Relaxed structures: Ge2BiO3

In Ge2BiO3, every O atom was replaced by S or Se. Each began in the structure of Ge2BiO3, and the atoms and the lattice relaxed within its symmetry.

Ge2BiSe3 (C2/m), relaxed in rev-vdW-DF2 (VASP):
{"group": "C2/m", "cell": {"a": 11.371, "b": 9.873, "c": 7.751, "beta": 128.38}, "sites": [["Bi", "4i", 0.0799, 0, 0.7715], ["Ge", "8j", 0.1867, 0.2669, 0.6064], ["Se", "4i", 0.1851, 0, 0.2737], ["Se", "8j", 0.056, 0.3013, 0.7797]]}
